Relaxed structures: LiYNCl

One point defect at a time was put into LiYNCl: N vacancy; H interstitial. The perfect cell has 28 atoms. Its lattice was held, and the atoms relaxed.

A neutral N vacancy in LiYNCl (R3m), 28-atom cell, spin-polarized, relaxed in PBE (VASP):
{"group": "R3", "cell": {"a": 9.405, "c": 18.303}, "sites": [["Cl", "3a", 0, 0, 0.7461], ["Cl", "9b", 0.0451, 0.8084, 0.4158], ["Cl", "9b", 0.1438, 0.4285, 0.7479], ["Li", "3a", 0, 0, 0.9773], ["Li", "9b", 0.0471, 0.806, 0.6475], ["Li", "9b", 0.1157, 0.3959, 0.9844], ["N", "9b", 0.0509, 0.8125, 0.9106], ["N", "9b", 0.1399, 0.4266, 0.2448], ["Y", "3a", 0, 0, 0.5275], ["Y", "9b", 0.0487, 0.8053, 0.1929], ["Y", "9b", 0.1447, 0.4278, 0.5244]]}

A neutral H interstitial in LiYNCl (R3m), 28-atom cell, spin-polarized, relaxed in PBE (VASP):
{"group": "R3", "cell": {"a": 9.405, "c": 18.303}, "sites": [["Cl", "3a", 0, 0, 0.4597], ["Cl", "9b", 0.0412, 0.8051, 0.1326], ["Cl", "9b", 0.1438, 0.4284, 0.4638], ["H", "3a", 0, 0, 0.0373], ["Li", "3a", 0, 0, 0.6914], ["Li", "9b", 0.057, 0.8095, 0.3629], ["Li", "9b", 0.1165, 0.3938, 0.6951], ["N", "3a", 0, 0, 0.9808], ["N", "9b", 0.0523, 0.8141, 0.6253], ["N", "9b", 0.1364, 0.4267, 0.9601], ["Y", "3a", 0, 0, 0.2445], ["Y", "9b", 0.0481, 0.8137, 0.9108], ["Y", "9b", 0.147, 0.4281, 0.2382]]}
